Relaxed structures: PtPdS4

Sheets with different numbers of (100) layers were taken from layered PtPdS4, stacked as in the bulk. Indices refer to the conventional cell of the ordered crystal (P2/m). On the hexagonal axes of the simpler crystal in which Pd and Pt aren't told apart, (100) is of the type {0001}. Each sheet stands free in vacuum, and its atoms and in-plane lattice relaxed.

A sheet of PtPdS4 (P2/m), 1 layer, relaxed in PBE+D3(BJ) (VASP):
6
Lattice="3.5245 0 0 0 6.0999 0 0 0 15.4504" pbc="T T F"
S 0 2.037 6.476
S 1.762 5.081 6.475
Pd 0 0 7.725
Pt 1.762 3.05 7.725
S 1.762 1.019 8.975
S 0 4.062 8.974

A sheet of PtPdS4 (P2/m), 2 layers, relaxed in PBE+D3(BJ) (VASP):
12
Lattice="3.5465 0 0 0 6.1406 0 0 0 20.0032" pbc="T T F"
S 0 2.058 6.411
S 1.773 5.11 6.41
Pd 0 0.001 7.656
Pt 1.773 3.069 7.664
S 1.773 1.028 8.873
S 0 4.088 8.881
S 0 2.062 11.122
S 1.773 5.123 11.13
Pd 0 0.009 12.347
Pt 1.773 3.081 12.339
S 1.773 1.041 13.594
S 0 4.092 13.592
